ZrAlB4 (P6/mmm)

ZrAlB4 was derived from ZrTiB4 (P6/mmm) by replacing Ti by Al.

How was it computed?
We optimised the atoms and lattice with plane-wave r2SCAN in our DFT code, keeping the symmetry. For comparison we relaxed it with the hybrid HSE06 (our DFT code), PBEsol (our DFT code) and the machine-learned potential PET-OMat-S.

Computing times, on virtual CPUs of a shared AMD EPYC server
Method | k-points | One run
r2SCAN (our DFT code) | 15×15×6 | 30 s on 1 CPU
PBEsol (our DFT code) | 15×15×6 | 18 s on 1 CPU
rSCAN (VASP) | 15×15×6 | not given
OFR2 (VASP) | 15×15×6 | not given
HSE06 (our DFT code) | 12×12×5 | 40 s on 2 CPUs
RPA@PBEsol (VASP) | n/a | not given
PET-OMat-S | n/a | under 1 s on 1 CPU
One run is the wall time to compute the 6-atom cell from scratch, at fixed geometry with those k-points, plus any analysis of its bands, orbitals and charges, which differs between methods. The RPA's time for a cell covers about twenty starts of its program, on the primitive cell and several k-meshes, which count as one run.

HSE06 tends to make a metal's bands too wide and its moments too large, so a GGA is often nearer to measurement. The density of states is a broadened average over interpolated bands, and can be 20% or more from the value at the Fermi level itself.

Where are the atoms?
The crystal is hexagonal (P6/mmm). Its primitive cell in POSCAR format:
ZrAlB4
1.0
3.0528 0 0
-1.5264 2.6438 0
0 0 6.9734
B Al Zr
4 1 1
Direct
0.3333 0.6667 0.2692
0.6667 0.3333 0.7308
0.6667 0.3333 0.2692
0.3333 0.6667 0.7308
0 0 0.5
0 0 0

What does the calculation predict?
Property | Method and value
Formation energy (eV/atom) | r2SCAN gives −0.485, HSE06 gives −0.500, PBEsol gives −0.502, PET-OMat-S gives −0.479
Volume per atom (Å³) | r2SCAN gives 9.38, HSE06 gives 9.31, PBEsol gives 9.27, PET-OMat-S gives 9.37
Bulk modulus (GPa) | r2SCAN gives 214, HSE06 gives 219, PBEsol gives 214, PET-OMat-S gives 213
Density of states at E_F (states/eV per atom) | r2SCAN gives 0.20, HSE06 gives 0.17, PBEsol gives 0.21
Shear modulus (GPa) | r2SCAN gives 144, HSE06 gives 146, PBEsol gives 139, PET-OMat-S gives 131
Debye temperature from elasticity (K) | r2SCAN gives 858, HSE06 gives 866, PBEsol gives 845, PET-OMat-S gives 820

It has no band gap in r2SCAN, and the states at the Fermi level are mainly Zr d and B p. It has none in HSE06 either.

What is known of its stability?
At 0 K, PBEsol finds no imaginary vibration at the zone centre. The RPA's numerical error is about 5 meV per atom in a crystal with a clear gap and 15 in one without (40 in a magnetic metal), or at times three times that, so it doesn't resolve smaller differences. In RPA@PBEsol (VASP), at the r2SCAN geometry and so with some strain energy, this crystal's formation energy from the elements is −0.488 eV/atom.